Relaxed structures: SnPbS2

The Sn and Pb atoms of SnPbS2 were arranged in different patterns on the sites that they share. All patterns used one cell of 16 atoms with 8 of these sites, and the atoms and the lattice relaxed.

SnPbS2 (Imma), relaxed in PBEsol (VASP):
{"group": "Imma", "cell": {"a": 8.232, "b": 11.646, "c": 8.237}, "sites": [["Pb", "4b", 0, 0, 0.5], ["Pb", "4d", 0.25, 0.25, 0.75], ["S", "4e", 0, 0.25, 0.0058], ["S", "4e", 0, 0.25, 0.4938], ["S", "8g", 0.25, 0.003, 0.25], ["Sn", "4a", 0, 0, 0], ["Sn", "4c", 0.25, 0.25, 0.25]]}

SnPbS2 (Imma), relaxed in PBE (SIESTA):
{"group": "Imma", "cell": {"a": 8.438, "b": 11.933, "c": 8.44}, "sites": [["Pb", "4b", 0, 0, 0.5], ["Pb", "4c", 0.25, 0.25, 0.25], ["S", "4e", 0, 0.25, 0.5054], ["S", "4e", 0, 0.25, 0.9948], ["S", "8g", 0.25, 0.0026, 0.75], ["Sn", "4a", 0, 0, 0], ["Sn", "4d", 0.25, 0.25, 0.75]]}

SnPbS2 (Fd-3m), relaxed in PBEsol (VASP):
{"group": "Fd-3m", "origin": 2, "cell": {"a": 11.638}, "sites": [["Pb", "16d", 0, 0, 0.5], ["S", "32e", 0.003, 0.003, 0.247], ["Sn", "16c", 0, 0, 0]]}

SnPbS2 (Fd-3m), relaxed in PBE (SIESTA):
{"group": "Fd-3m", "origin": 2, "cell": {"a": 11.935}, "sites": [["Pb", "16d", 0, 0, 0.5], ["S", "32e", 0.0026, 0.0026, 0.2474], ["Sn", "16c", 0, 0, 0]]}

SnPbS2 (R-3m), relaxed in PBE (SIESTA):
{"group": "R-3m", "cell": {"a": 4.22, "c": 20.672}, "sites": [["Pb", "3b", 0, 0, 0.5], ["S", "6c", 0, 0, 0.2527], ["Sn", "3a", 0, 0, 0]]}
